Relaxed structures: AgAs2

Films of AgAs2 with (001) faces were cut to different thicknesses. Each has the bulk's composition, and bare surfaces. The in-plane lattice was held at the bulk's, and all atoms relaxed.

AgAs2 (P21/c), relaxed in r2SCAN+D3(BJ):
{"group": "P2_1/c", "cell": {"a": 6.374, "b": 5.456, "c": 8.372, "beta": 113.02}, "sites": [["Ag", "4e", 0.1485, 0.5232, 0.9136], ["As", "4e", 0.2544, 0.2294, 0.1986], ["As", "4e", 0.4001, 0.608, 0.5786]]}

The (001) surface of AgAs2 (P21/c), 3.9 Å film, relaxed in r2SCAN:
6
Lattice="6.4102 0 0 0 5.4955 0 0 0 16.056" pbc="T T F"
As 2.152 3.592 6.932
As 0.125 4.802 7.014
Ag 2.147 0.978 7.727
Ag 4.104 4.518 8.329
As 6.126 0.693 9.042
As 4.099 1.904 9.124

The (001) surface of AgAs2 (P21/c), 3.9 Å film, relaxed in PBEsol:
6
Lattice="6.3321 0 0 0 5.4443 0 0 0 16.056" pbc="T T F"
As 2.181 3.492 6.965
As 0.14 4.722 7.022
Ag 2.078 0.927 7.76
Ag 4.097 4.518 8.296
As 6.035 0.722 9.034
As 3.993 1.952 9.091

The (001) surface of AgAs2 (P21/c), 3.9 Å film, relaxed in r2SCAN+D3(BJ):
6
Lattice="6.3734 0 0 0 5.4562 0 0 0 16.056" pbc="T T F"
As 2.139 3.571 6.918
As 0.107 4.774 7.006
Ag 2.14 0.977 7.71
Ag 4.075 4.479 8.346
As 6.108 0.682 9.05
As 4.076 1.886 9.137

The (001) surface of AgAs2 (P21/c), 7.7 Å film, relaxed in r2SCAN:
12
Lattice="6.4102 0 0 0 5.4955 0 0 0 19.9083" pbc="T T F"
As 0.229 0.189 6.648
As 1.977 4.191 6.625
Ag 0.872 2.213 8.083
As 5.186 4.939 8.562
Ag 2.984 3.662 9.065
As 4.132 1.292 9.803
As 0.476 4.04 10.105
Ag 1.624 0.914 10.843
As 5.833 2.191 11.346
Ag 3.737 4.961 11.825
As 2.632 1.443 13.283
As 4.38 2.937 13.26

The (001) surface of AgAs2 (P21/c), 7.7 Å film, relaxed in PBEsol:
12
Lattice="6.3321 0 0 0 5.4443 0 0 0 19.9083" pbc="T T F"
As 0.167 0.184 6.679
As 1.838 4.009 6.712
Ag 0.734 2.149 8.221
As 5.064 4.89 8.587
Ag 2.849 3.694 9.125
As 4.092 1.407 9.742
As 0.461 4.129 10.166
Ag 1.703 0.972 10.784
As 5.821 2.168 11.321
Ag 3.819 4.871 11.687
As 2.715 1.287 13.196
As 4.386 2.907 13.23

The (001) surface of AgAs2 (P21/c), 7.7 Å film, relaxed in r2SCAN+D3(BJ):
12
Lattice="6.3734 0 0 0 5.4562 0 0 0 19.9083" pbc="T T F"
As 0.246 0.187 6.642
As 1.987 4.139 6.638
Ag 0.876 2.181 8.115
As 5.166 4.906 8.553
Ag 2.963 3.661 9.091
As 4.107 1.294 9.79
As 0.476 4.022 10.119
Ag 1.619 0.933 10.817
As 5.79 2.178 11.355
Ag 3.706 4.909 11.793
As 2.595 1.411 13.27
As 4.337 2.915 13.266

The (001) surface of AgAs2 (P21/c), 11.6 Å film, relaxed in r2SCAN:
18
Lattice="6.4102 0 0 0 5.4955 0 0 0 23.7606" pbc="T T F"
As 2.221 4.691 6.376
As 0.408 0.458 6.908
Ag 1.001 2.762 7.806
Ag 3.614 3.32 8.06
As 5.394 5.003 8.677
As 4.04 1.309 9.594
As 0.532 3.932 10.231
Ag 2.703 5.343 11.238
As 5.58 2.169 11.254
Ag 0.263 0.153 12.522
As 3.797 3.327 12.507
As 2.435 1.564 13.53
As 5.337 4.187 14.166
As 3.983 0.493 15.083
Ag 5.762 2.176 15.7
Ag 1.965 2.734 15.955
As 2.558 5.038 16.852
As 0.746 0.805 17.385

The (001) surface of AgAs2 (P21/c), 11.6 Å film, relaxed in PBEsol:
18
Lattice="6.3321 0 0 0 5.4443 0 0 0 23.7606" pbc="T T F"
As 2.25 4.691 6.434
As 0.409 0.506 6.961
Ag 0.939 2.818 7.779
Ag 3.54 3.308 8.136
As 5.322 4.962 8.702
As 3.959 1.315 9.624
As 0.573 3.911 10.247
As 5.531 2.142 11.27
Ag 2.681 5.304 11.262
Ag 0.249 0.141 12.498
As 3.731 3.302 12.49
As 2.357 1.533 13.514
As 5.304 4.129 14.136
As 3.941 0.482 15.058
Ag 5.722 2.137 15.625
Ag 1.992 2.627 15.982
As 2.521 4.939 16.799
As 0.681 0.754 17.327

The (001) surface of AgAs2 (P21/c), 11.6 Å film, relaxed in r2SCAN+D3(BJ):
18
Lattice="6.3734 0 0 0 5.4562 0 0 0 23.7606" pbc="T T F"
As 2.219 4.649 6.385
As 0.4 0.451 6.906
Ag 1 2.727 7.849
Ag 3.603 3.299 8.073
As 5.377 4.968 8.693
As 4.016 1.302 9.601
As 0.546 3.903 10.248
Ag 2.687 5.308 11.236
As 5.552 2.149 11.261
Ag 0.262 0.148 12.525
As 3.771 3.307 12.499
As 2.404 1.553 13.513
As 5.307 4.154 14.16
As 3.946 0.488 15.068
Ag 5.72 2.157 15.688
Ag 1.949 2.729 15.912
As 2.549 5.005 16.855
As 0.731 0.807 17.375

The (001) surface of AgAs2 (P21/c), 15.4 Å film, relaxed in r2SCAN:
24
Lattice="6.4102 0 0 0 5.4955 0 0 0 27.613" pbc="T T F"
As 2.215 4.618 6.366
As 0.394 0.376 6.888
Ag 0.985 2.682 7.754
Ag 3.588 3.252 8.075
As 5.376 4.934 8.665
As 4.031 1.238 9.602
As 0.527 3.834 10.187
Ag 2.644 5.236 11.186
As 5.582 2.099 11.26
Ag 0.193 0.02 12.499
As 3.803 3.276 12.5
As 2.46 1.407 13.382
As 5.275 4.155 14.231
As 3.932 0.528 15.113
Ag 1.131 2.768 15.114
Ag 5.09 2.488 16.427
As 2.152 4.847 16.353
As 0.797 1.087 17.426
As 3.703 3.986 18.01
As 2.359 2.186 18.948
Ag 4.146 0.504 19.538
Ag 0.339 5.43 19.859
As 0.931 3.124 20.725
As 5.519 1.87 21.247

The (001) surface of AgAs2 (P21/c), 15.4 Å film, relaxed in PBEsol:
24
Lattice="6.3321 0 0 0 5.4443 0 0 0 27.613" pbc="T T F"
As 2.247 4.595 6.447
As 0.391 0.397 6.951
Ag 0.923 2.711 7.736
Ag 3.495 3.244 8.207
As 5.306 4.885 8.714
As 3.963 1.24 9.671
As 0.575 3.785 10.211
Ag 2.624 5.16 11.205
As 5.553 2.053 11.315
As 3.763 3.252 12.507
Ag 0.199 5.418 12.511
As 2.401 1.371 13.356
As 5.239 4.093 14.257
As 3.877 0.53 15.106
Ag 1.109 2.696 15.102
As 2.087 4.775 16.297
Ag 5.016 2.438 16.408
As 0.733 1.063 17.402
As 3.677 3.962 17.942
As 2.334 2.163 18.899
Ag 4.145 0.521 19.406
Ag 0.385 5.433 19.877
As 0.917 3.12 20.662
As 5.394 1.873 21.166

The (001) surface of AgAs2 (P21/c), 15.4 Å film, relaxed in r2SCAN+D3(BJ):
24
Lattice="6.3734 0 0 0 5.4562 0 0 0 27.613" pbc="T T F"
As 2.225 4.575 6.393
As 0.394 0.366 6.903
Ag 0.992 2.647 7.811
Ag 3.586 3.234 8.109
As 5.37 4.901 8.699
As 4.022 1.235 9.629
As 0.552 3.804 10.219
Ag 2.633 5.205 11.194
As 5.567 2.083 11.29
Ag 0.208 0.022 12.533
As 3.786 3.264 12.502
As 2.448 1.4 13.373
As 5.242 4.128 14.24
As 3.904 0.535 15.111
Ag 1.109 2.751 15.08
As 2.123 4.811 16.323
Ag 5.057 2.477 16.419
As 0.764 1.076 17.394
As 3.668 3.963 17.984
As 2.32 2.173 18.914
Ag 4.104 0.506 19.504
Ag 0.324 5.375 19.802
As 0.922 3.094 20.71
As 5.465 1.847 21.22
